Fe2CoNi5 (P4/mmm)

The starting structure is that of Ni3Fe (Pm-3m), with 1/6 of the Ni replaced by Co in one ordered arrangement.

Structure relaxed by PBEsol in the program Quantum ESPRESSO. Also run on that structure: r2SCAN+rVV10 (VASP). Relaxed separately: the machine-learned potential PET-OMat-S.

Computing times, on virtual CPUs of a shared server
Method | k-points | One run
PBEsol (Quantum ESPRESSO) | 7×7×10 | 4.4 min on 8 CPUs
r2SCAN+rVV10 (VASP) | 7×7×10 | not given
PET-OMat-S | n/a | under 1 s on 1 CPU
One run is the wall time to compute the 8-atom cell from scratch, at fixed geometry with those k-points, plus any analysis of its bands, orbitals and charges, which differs between methods.

The density of states is a broadened average over interpolated bands, and can be 20% or more from the value at the Fermi level itself. The spins were started parallel, and another order may lie lower.

data_Fe2CoNi5
_symmetry_space_group_name_H-M 'P4/mmm'
_symmetry_Int_Tables_number 123
_cell_length_a 4.905
_cell_length_b 4.905
_cell_length_c 3.524
_cell_angle_alpha 90
_cell_angle_beta 90
_cell_angle_gamma 90
loop_
_atom_site_label
_atom_site_fract_x
_atom_site_fract_y
_atom_site_fract_z
Fe1 0 0.5 0
Co1 0.5 0.5 0
Ni1 0.2495 0.2495 0.5
Ni2 0 0 0

Property | PBEsol | PET-OMat-S | r2SCAN+rVV10
Formation energy (eV/atom) | −0.079 | −0.077 | n/a
Spin moment per atom (μB) | 1.31 | n/a | 1.39
Volume per atom (Å³) | 10.60 | 10.99 | n/a
Bulk modulus (GPa) | n/a | 178 | n/a
Density of states at E_F (states/eV per atom) | 0.62 | n/a | 0.38

It has no band gap in PBEsol.

At 0 K, PET-OMat-S finds no imaginary vibration in a supercell of 64 atoms.